Relaxed structures: HfWN2O2

Films of HfWN2O2 with (010) faces were cut to different thicknesses. Each has the bulk's composition, and bare surfaces. Indices refer to the conventional cell of the ordered crystal (Pc). The in-plane lattice was held at the bulk's, and all atoms relaxed.

The (010) surface of HfWN2O2 (Pc), 5.0 Å film, relaxed in PBEsol (VASP):
12
Lattice="5.1889 -0.0002 0 -0.8133 4.9274 0 0 0 17.8706" pbc="T T F"
N 2.308 2.534 6.694
O 4.26 4.839 6.864
Hf 1.084 1.247 7.809
W 3.217 3.571 7.796
O 2.727 0.065 8.361
N 4.72 2.525 8.473
N 2.125 2.525 9.398
O 0.133 0.065 9.51
Hf 3.679 1.247 10.062
W 0.623 3.571 10.075
O 1.666 4.839 11.007
N -0.287 2.534 11.176

The (010) surface of HfWN2O2 (Pc), 10.1 Å film, relaxed in PBEsol (VASP):
24
Lattice="5.1889 -0.0002 0 -0.8133 4.9274 0 0 0 22.9016" pbc="T T F"
N 2.315 2.555 6.606
O 4.236 4.89 6.696
Hf 1.076 1.23 7.693
W 3.237 3.614 7.686
O 2.688 0.076 8.34
N 4.752 2.557 8.365
O 0.032 0.024 9.289
N 2.225 2.608 9.263
W 0.646 3.516 9.817
Hf 3.671 1.176 10.198
O 2.071 0.048 10.944
N 0.116 2.345 11.029
N 2.711 2.345 11.872
O 4.666 0.048 11.958
Hf 1.076 1.176 12.703
W 3.241 3.516 13.084
O 2.627 0.024 13.613
N -0.369 2.608 13.639
N 2.158 2.557 14.537
O 0.094 0.076 14.561
Hf 3.67 1.23 15.208
W 0.643 3.614 15.216
O 1.642 4.89 16.205
N -0.279 2.555 16.295

The (010) surface of HfWN2O2 (Pc), 15.1 Å film, relaxed in PBEsol (VASP):
36
Lattice="5.1889 -0.0002 0 -0.8133 4.9274 0 0 0 27.9325" pbc="T T F"
N 2.227 2.61 6.537
O 4.952 0.007 6.646
Hf 0.971 1.299 7.646
W 3.122 3.673 7.628
O 2.593 0.125 8.274
N 4.631 2.617 8.356
O 0.003 0.124 9.225
N 2.075 2.649 9.188
W 0.552 3.6 9.764
Hf 3.606 1.245 10.182
O 1.998 0.118 10.861
N -0.063 2.593 11.118
N 2.699 2.406 11.712
O 4.512 0.112 11.833
Hf 1.058 1.285 12.485
W 3.606 3.393 12.949
O 0.237 4.464 13.549
N 4.824 2.169 13.825
N 2.229 2.17 14.108
O 2.831 4.463 14.384
W 1.012 3.393 14.983
Hf 3.652 1.285 15.447
O 1.918 0.112 16.1
N 0.104 2.406 16.221
N 2.531 2.593 16.815
O 4.592 0.118 17.071
Hf 1.012 1.245 17.751
W 3.147 3.6 18.169
O 2.597 0.124 18.707
N 4.67 2.649 18.745
N 2.036 2.617 19.576
O -0.001 0.125 19.659
Hf 3.565 1.299 20.286
W 0.527 3.673 20.305
O 2.357 0.007 21.286
N -0.367 2.61 21.396
